Computed properties of Ag4InGa (Amm2)

Ag4InGa was derived from Ag2Al (Cmcm) by replacing Al by Tl, then replacing Tl by In, then making a 1 + 1 superlattice of In and Ga (001) planes ({0001} on the underlying hexagonal axes).

How was it computed?
The geometry is from r2SCAN (our DFT code, 500 eV cutoff) under symmetry constraints. Values from PBEsol (our DFT code), the machine-learned potential MACE-MPA-0 and the hybrid HSEsol (our DFT code) follow a separate relaxation.

Computing times, on virtual CPUs of a shared AMD EPYC server
Method | k-points | One run
r2SCAN (our DFT code) | 8×9×9 | 2.3 min on 1 CPU
r2SCAN (GPAW) | 8×9×9 | not given
PBEsol (our DFT code) | 8×9×9 | 88 s on 1 CPU
r2SCAN+SOC (our DFT code) | 8×9×9 | 3.1 min on 2 CPUs
mBEEF (VASP) | 8×9×9 | not given
HSE06 (our DFT code) | 8×9×9 | 80 s on 12 CPUs
HSEsol (our DFT code) | 8×9×9 | 1.7 min on 8 CPUs
MACE-MPA-0 | n/a | under 1 s on 1 CPU
One run is the wall time to compute the 6-atom cell from scratch, at fixed geometry with those k-points, plus any analysis of its bands, orbitals and charges, which differs between methods.

HSEsol tends to make a metal's bands too wide and its moments too large, so a GGA is often nearer to measurement. HSEsol is HSE06's screened hybrid on PBEsol in place of PBE. The density of states is a broadened average over interpolated bands, and can be 20% or more from the value at the Fermi level itself. The k-mesh alone can make changes of about 3% in the density of states, so its trend here is hardly resolved.

Where are the atoms?
data_Ag4InGa
_symmetry_space_group_name_H-M 'Amm2'
_symmetry_Int_Tables_number 38
_cell_length_a 4.7
_cell_length_b 8.786
_cell_length_c 5.216
_cell_angle_alpha 90
_cell_angle_beta 90
_cell_angle_gamma 90
loop_
_atom_site_label
_atom_site_fract_x
_atom_site_fract_y
_atom_site_fract_z
Ga1 0.5 0 0.3059
In1 0 0 0.6704
Ag1 0.5 0.3283 0.3367
Ag2 0 0.1653 0.1752

What does the calculation predict?
Formation energy (eV/atom): r2SCAN gives −0.013, PBEsol gives −0.051, MACE-MPA-0 gives −0.036
Volume per atom (Å³): r2SCAN gives 17.95, PBEsol gives 17.40, MACE-MPA-0 gives 18.67, HSEsol gives 17.44
Bulk modulus (GPa): PBEsol gives 98, MACE-MPA-0 gives 64
Density of states within 0.4 eV of E_F (states/eV per atom): r2SCAN gives 0.27, PBEsol gives 0.28, HSEsol gives 0.24

It has no band gap in r2SCAN. It has none in HSE06 or HSEsol either.

What is known of its stability?
At 0 K, PBEsol finds no imaginary vibration at the zone centre.